Trigonal SnReSSe3 from first principles

SnReSSe3 was modelled from WReSSe3 (P3m1; itself made from WSe2 by substitution) by replacing W by Sn.

How was it computed?
Structure relaxed by PBE+D3(BJ) in the program VASP.

Computing times, on virtual CPUs of a shared server
Method | k-points | One run
PBE+D3(BJ) (VASP) | 13×13×3 | 2.1 min on 1 CPU
One run is the wall time to compute the 6-atom cell from scratch, at fixed geometry with those k-points, plus any analysis of its bands, orbitals and charges, which differs between methods.

A machine-learned potential finds that this structure, once disturbed, distorts and gains at least 5 meV per atom. The density of states is a broadened average over interpolated bands, and can be 20% or more from the value at the Fermi level itself. The formation energy's elemental references include the S8 molecule.

What does the calculation predict?
Property | PBE+D3(BJ)
Formation energy (eV/atom) | −0.088
Volume per atom (Å³) | 21.56
Density of states at E_F (states/eV per atom) | 0.55

It has no band gap in PBE+D3(BJ), and the states at the Fermi level are mainly Re d and Se p.

Where are the atoms?
The crystal is trigonal (P3m1). Its primitive cell in POSCAR format:
SnReSSe3
1.0
3.5189 0 0
-1.7595 3.0475 0
0 0 12.0648
S Se Sn Re
1 3 1 1
Direct
0.3333 0.6667 0.8684
0.6667 0.3333 0.3974
0.3333 0.6667 0.6282
0.6667 0.3333 0.1009
0.3333 0.6667 0.2483
0.6667 0.3333 0.7568